Relaxed structures: ZrTi4N5

In ZrTi4N5, every Ti atom was replaced by Si, V, Cr or Hf. Each began in the structure of ZrTi4N5, and the atoms and the lattice relaxed within its symmetry.

ZrV4N5 (R-3m), unstable to distortion according to a learned potential, relaxed in PBE (VASP):
{"group": "R-3m", "cell": {"a": 2.996, "c": 36.286}, "sites": [["N", "3b", 0, 0, 0.5], ["N", "6c", 0, 0, 0.1032], ["N", "6c", 0, 0, 0.2942], ["V", "6c", 0, 0, 0.1978], ["V", "6c", 0, 0, 0.4035], ["Zr", "3a", 0, 0, 0]]}

ZrHf4N5 (R-3m), relaxed in BLYP (Quantum ESPRESSO):
{"group": "R-3m", "cell": {"a": 3.256, "c": 39.916}, "sites": [["Hf", "6c", 0, 0, 0.1996], ["Hf", "6c", 0, 0, 0.4001], ["N", "3b", 0, 0, 0.5], ["N", "6c", 0, 0, 0.1003], ["N", "6c", 0, 0, 0.2982], ["Zr", "3a", 0, 0, 0]]}

ZrV4N5 (R-3m), held on the lattice of ZrTi4N5, relaxed in PBE (VASP):
{"group": "R-3m", "cell": {"a": 3.057, "c": 37.446}, "sites": [["N", "3b", 0, 0, 0.5], ["N", "6c", 0, 0, 0.1032], ["N", "6c", 0, 0, 0.2946], ["V", "6c", 0, 0, 0.1973], ["V", "6c", 0, 0, 0.403], ["Zr", "3a", 0, 0, 0]]}
